Relaxed structures: AgInAsI

Films of AgInAsI with (11-20) faces were cut to different thicknesses. Each has the bulk's composition, and bare surfaces. Indices refer to the conventional cell of the ordered crystal (R3m). The in-plane lattice was held at the bulk's, and all atoms relaxed.

The (11-20) surface of AgInAsI (R3m), 4.3 Å film, relaxed in LDA (GPAW):
8
Lattice="7.8094 0.0091 0 -2.376 7.0589 0 0 0 15.1559" pbc="T T F"
As -1.013 6.128 6.085
I 4.332 2.442 6.46
Ag 1.035 6.89 7.22
In -1.126 3.963 7.4
In 0.062 0.434 7.756
Ag 2.223 3.36 7.936
I 3.144 5.971 8.696
As 0.175 2.599 9.071

The (11-20) surface of AgInAsI (R3m), 6.5 Å film, relaxed in LDA (GPAW):
12
Lattice="7.8094 0.0091 0 -2.376 7.0589 0 0 0 17.3118" pbc="T T F"
As -1.388 6.357 6.23
I 4.453 2.476 6.375
In -0.962 3.997 7.014
Ag 3.124 0.113 7.217
As 0.407 2.515 8.656
Ag 2.887 2.943 8.656
I 2.831 5.903 8.656
In -2.144 6.903 8.656
Ag 3.124 0.113 10.095
In -0.962 3.997 10.298
I 4.453 2.476 10.937
As -1.388 6.357 11.082

The (11-20) surface of AgInAsI (R3m), 8.6 Å film, relaxed in LDA (GPAW):
16
Lattice="7.8094 0.0091 0 -2.376 7.0589 0 0 0 19.4677" pbc="T T F"
As -1.304 6.268 6.149
I 4.268 2.511 6.396
Ag 0.827 7.037 7.132
In -1.152 3.968 7.176
In 0.339 0.013 8.481
Ag 2.645 3.287 8.511
I 2.945 6.098 8.656
As 0.263 2.606 8.791
As -0.925 6.135 10.677
I 4.133 2.569 10.812
In -0.849 3.543 10.987
Ag 1.457 6.817 10.957
In 0.036 0.438 12.292
Ag 2.015 3.507 12.336
I 3.08 6.04 13.072
As -0.116 2.738 13.318
